Computed properties of AgK2Rb2F5 (C2/m)

AgK2Rb2F5 was modelled from CsRb4F5 (C2/m) by replacing 50% of the Rb by K in an ordered pattern, then replacing Cs by Ag.

Method
Our DFT code relaxed the cell in r2SCAN, with our DFT code's soft PAW datasets, plane waves to 500 eV, Gaussian smearing of 0.02 eV. That geometry also served for the hybrid HSE06 (our DFT code). A copy was also relaxed with PBEsol (our DFT code).

Computing times, on virtual CPUs of a shared AMD EPYC server
Method | k-points | One run
r2SCAN (our DFT code) | 7×7×7 | 2.1 min on 1 CPU
PBEsol (our DFT code) | 7×7×7 | 61 s on 1 CPU
rMS-RPBEl (VASP) | 7×7×7 | not given
r2SCAN+SOC (our DFT code) | 7×7×7 | 2.4 min on 2 CPUs
HSE06 (our DFT code) | 4×4×4 | 48 s on 2 CPUs
DSH (our DFT code) | 4×4×4 | 86 s on 2 CPUs
HSE06+BSE (VASP) | 5×5×5 | not given
One run is the wall time to compute the 10-atom cell from scratch, at fixed geometry with those k-points, plus any analysis of its bands, orbitals and charges, which differs between methods. One run of DSH (our DFT code) leaves out the run for its permittivity. The time of a method with +BSE in its name includes its semilocal bands and screening, but not the run whose gap it borrows.

Structure
The crystal is monoclinic, C2/m (No. 12), with a = 12.439 Å, b = 3.824 Å, c = 9.210 Å, β = 119.2°. Its sites are F 2c (0, 0, 1/2), 4i (0.1984, 0, 0.271), 4i (0.4041, 0, 0.085); K 4i (0.8031, 0, 0.189); Rb 4i (0.6025, 0, 0.391); Ag 2a (0, 0, 0). Rb has 6 F at 2.69 to 2.88 Å; K has 6 F at 2.58 to 2.71 Å; Ag has 6 F at 2.51 to 2.57 Å.

Properties
Band gap (eV): r2SCAN gives 3.34, HSE06 gives 4.83, PBEsol gives 2.68
Formation energy (eV/atom): r2SCAN gives −2.526, PBEsol gives −2.297
Volume per atom (Å³): r2SCAN gives 19.11, PBEsol gives 18.93
Mean static permittivity: r2SCAN gives 7.3, PBEsol gives 9.0
Harmonic-mean electron mass (m_e): r2SCAN gives 0.651, PBEsol gives 0.629
Long-wavelength refractive index: r2SCAN gives 1.48, PBEsol gives 1.53

In r2SCAN the valence edge is mainly Ag d and F p. The hybrid DSH in our DFT code disagrees on the band gap, giving 8.60 eV. Excitons were added by the Bethe-Salpeter equation (HSE06+BSE, in VASP), on PBEsol bands moved rigidly to the gap of HSE06. In tests, such excitons' binding energies lay up to 35% above those of published calculations. The ions are held still. In a polar crystal their screening weakens the real binding, at times severalfold if it is well under 1 eV. In HSE06+BSE, the lowest direct exciton's binding energy is 2.45 eV. The binding energy counts from the smallest direct gap, and that exciton is dark or weak.

Stability
At 0 K, r2SCAN finds no imaginary vibration at the zone centre, though PBEsol finds it unstable against strain.